Relaxed structures: InAlP2

One point defect at a time was put into InAlP2: P vacancy (next to 3 Al and 1 In); In vacancy; Li interstitial. The perfect cell has 28 atoms. Its lattice was held, and the atoms relaxed.

A neutral P vacancy (next to 3 Al and 1 In) in InAlP2 (R3m), 28-atom cell, spin-polarized, relaxed in PBE (Quantum ESPRESSO):
{"group": "R3", "cell": {"a": 10.708, "c": 19.859}, "sites": [["Al", "3a", 0, 0, 0.4308], ["Al", "9b", 0.0434, 0.8123, 0.0911], ["Al", "9b", 0.1265, 0.406, 0.4331], ["In", "3a", 0, 0, 0.8833], ["In", "9b", 0.0461, 0.8027, 0.5987], ["In", "9b", 0.1429, 0.4252, 0.9325], ["P", "3a", 0, 0, 0.312], ["P", "9b", 0.038, 0.8043, 0.4671], ["P", "9b", 0.0441, 0.8277, 0.9704], ["P", "9b", 0.1445, 0.4347, 0.8011], ["P", "9b", 0.1448, 0.4322, 0.3145]]}

A neutral In vacancy in InAlP2 (R3m), 28-atom cell, spin-polarized, relaxed in PBE (Quantum ESPRESSO):
{"group": "R3", "cell": {"a": 10.708, "c": 19.859}, "sites": [["Al", "3a", 0, 0, 0.43], ["Al", "9b", 0.0459, 0.8122, 0.0936], ["Al", "9b", 0.1416, 0.4262, 0.4291], ["In", "9b", 0.0567, 0.8047, 0.5958], ["In", "9b", 0.1447, 0.4161, 0.9305], ["P", "3a", 0, 0, 0.3097], ["P", "3a", 0, 0, 0.7913], ["P", "9b", 0.038, 0.8397, 0.9743], ["P", "9b", 0.0454, 0.8069, 0.4648], ["P", "9b", 0.1422, 0.428, 0.8], ["P", "9b", 0.1461, 0.4257, 0.3089]]}

A neutral Li interstitial in InAlP2 (R3m), 28-atom cell, relaxed in PBE (Quantum ESPRESSO):
{"group": "R3", "cell": {"a": 10.708, "c": 19.859}, "sites": [["Al", "3a", 0, 0, 0.8619], ["Al", "9b", 0.0471, 0.8092, 0.5284], ["Al", "9b", 0.14, 0.4253, 0.8627], ["In", "3a", 0, 0, 0.3634], ["In", "9b", 0.0488, 0.8044, 0.0253], ["In", "9b", 0.1449, 0.4306, 0.3595], ["Li", "3a", 0, 0, 0.1098], ["P", "3a", 0, 0, 0.2325], ["P", "3a", 0, 0, 0.7433], ["P", "9b", 0.0469, 0.8093, 0.8964], ["P", "9b", 0.0508, 0.8113, 0.4099], ["P", "9b", 0.1425, 0.4283, 0.7427], ["P", "9b", 0.1431, 0.4296, 0.2302]]}
